Trigonal Pd3AuBi2Sb6 from first principles

The starting structure is a calculated one, made by putting other elements into a structure from the Materials Project or the Crystallography Open Database and relaxing it with the learned potential PET-OMat.

Method
We optimised the atoms and lattice with plane-wave r2SCAN in our DFT code, keeping the symmetry. We then ran the hybrid HSE06 (our DFT code) on the result. For comparison we relaxed it with PBEsol (our DFT code) and the machine-learned potential PET-OMat-S.

Computing times, on virtual CPUs of a shared AMD EPYC server
Method | k-points | One run
r2SCAN (our DFT code) | 5×5×5 | 88 s on 1 CPU
r2SCAN (VASP) | 5×5×5 | not given
PBEsol (our DFT code) | 5×5×5 | 56 s on 1 CPU
r2SCAN+SOC (our DFT code) | 5×5×5 | 2.5 min on 2 CPUs
OFR2 (VASP) | 5×5×5 | not given
HSE06 (our DFT code) | 5×5×5 | 3.1 min on 8 CPUs
PET-OMat-S | n/a | under 1 s on 1 CPU
One run is the wall time to compute the 12-atom cell from scratch, at fixed geometry with those k-points, plus any analysis of its bands, orbitals and charges, which differs between methods.

HSE06 tends to make a metal's bands too wide and its moments too large, so a GGA is often nearer to measurement. The density of states is a broadened average over interpolated bands, and can be 20% or more from the value at the Fermi level itself.

Structure
data_Pd3AuBi2Sb6
_symmetry_space_group_name_H-M 'R-3'
_symmetry_Int_Tables_number 148
_cell_length_a 9.482
_cell_length_b 9.482
_cell_length_c 11.251
_cell_angle_alpha 90
_cell_angle_beta 90
_cell_angle_gamma 120
loop_
_atom_site_label
_atom_site_fract_x
_atom_site_fract_y
_atom_site_fract_z
Pd1 0 0.5 0.5
Sb1 0.0764 0.4103 0.0404
Au1 0 0 0.5
Bi1 0 0 0.1333

Properties
Formation energy (eV/atom): r2SCAN gives −0.234, PBEsol gives −0.262, PET-OMat-S gives −0.227
Volume per atom (Å³): r2SCAN gives 24.34, PBEsol gives 23.68, PET-OMat-S gives 24.92
Bulk modulus (GPa): PBEsol gives 93, PET-OMat-S gives 76
Density of states within 0.4 eV of E_F (states/eV per atom): r2SCAN gives 0.37, HSE06 gives 0.32, PBEsol gives 0.39
Shear modulus (GPa): PBEsol gives 30, PET-OMat-S gives 21
Debye temperature from elasticity (K): PBEsol gives 205, PET-OMat-S gives 173

It has no band gap in r2SCAN. It has none in HSE06 either.

Stability
At 0 K, PBEsol finds no imaginary vibration at the zone centre.